Computed properties of HgZn3O4 (P-4m2)

HgZn3O4 was built from CdZn3Te4 (P-4m2; itself made from ZnTe by substitution) by replacing Te by O, then replacing Cd by Hg.

How was it computed?
The geometry is from r2SCAN (our DFT code, 500 eV cutoff) under symmetry constraints. Values from the hybrid HSE06 (our DFT code) and PBEsol (VASP) follow a separate relaxation.

Computing times, on virtual CPUs of a shared AMD EPYC server
Method | k-points | One run
r2SCAN (our DFT code) | 8×8×3 | 35 s on 1 CPU
PBEsol (VASP) | 8×8×3 | not given
revTPSS (VASP) | 8×8×3 | not given
r2SCAN0 (VASP) | 5×5×2 | not given
HSE06 (our DFT code) | 5×5×2 | 43 s on 1 CPU
One run is the wall time to compute the 8-atom cell from scratch, at fixed geometry with those k-points, plus any analysis of its bands, orbitals and charges, which differs between methods. Semilocal runs correct the energies, forces and stresses of HSE06 (our DFT code) for a coarse k-mesh, and a single run's time leaves them out.

Spin-orbit coupling is left out of the properties listed below, though the crystal holds Hg. The HSE06 k-mesh is coarse, which can put its gap about 0.1 eV off.

Where are the atoms?
The crystal is tetragonal (P-4m2). Its primitive cell in POSCAR format:
HgZn3O4
1.0
-3.2695 0 0
0 -3.2695 0
0 0 9.7533
Zn Hg O
3 1 4
Direct
0 0 0
0.5 0.5 0.2276
0.5 0.5 0.7724
0 0 0.5
0 0.5 0.1136
0.5 0 0.3389
0 0.5 0.6611
0.5 0 0.8864

What does the calculation predict?
Property | Method and value
Band gap (eV) | r2SCAN gives 0.00, HSE06 gives 1.06, PBEsol gives 0.00
Formation energy (eV/atom) | r2SCAN gives −1.262, HSE06 gives −1.159, PBEsol gives −1.157
Volume per atom (Å³) | r2SCAN gives 13.03, HSE06 gives 13.14, PBEsol gives 13.07
Harmonic-mean electron mass (m_e) | HSE06 gives 0.180
Harmonic-mean hole mass (m_e) | HSE06 gives 0.51

It has no band gap in r2SCAN. r2SCAN0 typically makes a semiconductor's gap 0.7 eV too wide. The hybrid r2SCAN0 in the program VASP disagrees on the band gap, giving 1.93 eV. VdW-DF2 in the program VASP disagrees on the volume per atom, giving 14.49 Å³.

What is known of its stability?
At 0 K, r2SCAN finds it unstable, with imaginary vibration at the zone centre (down to 30i cm⁻¹), though vdW-DF2 in the program VASP finds no imaginary vibration at the zone centre.